Crystal record: Hf3S5Te (P31m)

The starting structure is that of HfS2 (P-3m1), with 1/6 of the S replaced by Te in one ordered arrangement.

VASP relaxed the cell in HSE06+D3, with PBE PAW potentials (S, Te_GW, Hf_pv), a 450 eV cutoff, Gaussian smearing of 0.02 eV, 25% exact exchange screened at 0.2 1/Å, Pulay mixing, and energies, forces and stresses corrected to twice the k-points along each axis by r2SCAN's change. A copy was also relaxed with r2SCAN+D3(BJ) (our DFT code) and the machine-learned potential PET-OMat-S+D3(BJ).

Computing times, on virtual CPUs of a shared AMD EPYC server
Method | k-points | One run
HSE06+D3 (VASP) | 3×3×3 | not given
r2SCAN+D3(BJ) (our DFT code) | 5×5×4 | 61 s on 1 CPU
r2SCAN (GPAW) | 5×5×4 | not given
mBEEF (VASP) | 5×5×4 | not given
HSE12 (VASP) | 3×3×3 | not given
PET-OMat-S+D3(BJ) | n/a | under 1 s on 1 CPU
One run is the wall time to compute the 9-atom cell from scratch, at fixed geometry with those k-points, plus any analysis of its bands, orbitals and charges, which differs between methods. Semilocal runs correct the energies, forces and stresses of HSE06+D3 (VASP) and HSE12 (VASP) for a coarse k-mesh, and a single run's time leaves them out.

Spin-orbit coupling is left out of the properties listed below, though the crystal holds Te. The formation energy's elemental references include the S8 molecule. HSE06+D3 (VASP): In tests on layered crystals, this functional mostly had a layer's own lattice within 1%, but put the layers 2 to 3% too far apart. The HSE06+D3 k-mesh is coarse, which can put its gap about 0.05 eV off.

The crystal is trigonal (P31m). Its primitive cell in extended XYZ format, in Å:
9
Lattice="3.1764 -5.5017 0 3.1764 5.5017 0 0 0 6.3452" pbc="T T T"
S 4.271 0 1.453
S 3.176 -1.834 4.985
S 1.041 1.803 1.453
S 1.041 -1.803 1.453
S 3.176 1.834 4.985
Te 0 0 4.52
Hf 2.165 0 0.062
Hf 2.094 -3.627 0.062
Hf 2.094 3.627 0.062

Method | Band gap (eV) | Formation energy (eV/atom) | Volume per atom (Å³) | Bulk modulus (GPa)
HSE06+D3 | 1.48 | n/a | 24.64 | n/a
r2SCAN+D3(BJ) | 1.09 | −1.727 | 24.41 | n/a
PET-OMat-S+D3(BJ) | n/a | −1.547 | 23.25 | 34

In HSE06+D3 the gap is indirect; the valence edge is mainly S p and Te p. Local-orbital LDA in the program GPAW disagrees on the band gap, giving 0.62 eV. LDA in the program GPAW disagrees on the band gap, giving 0.66 eV.

At 0 K, rVV10 in our DFT code finds no imaginary vibration at the zone centre.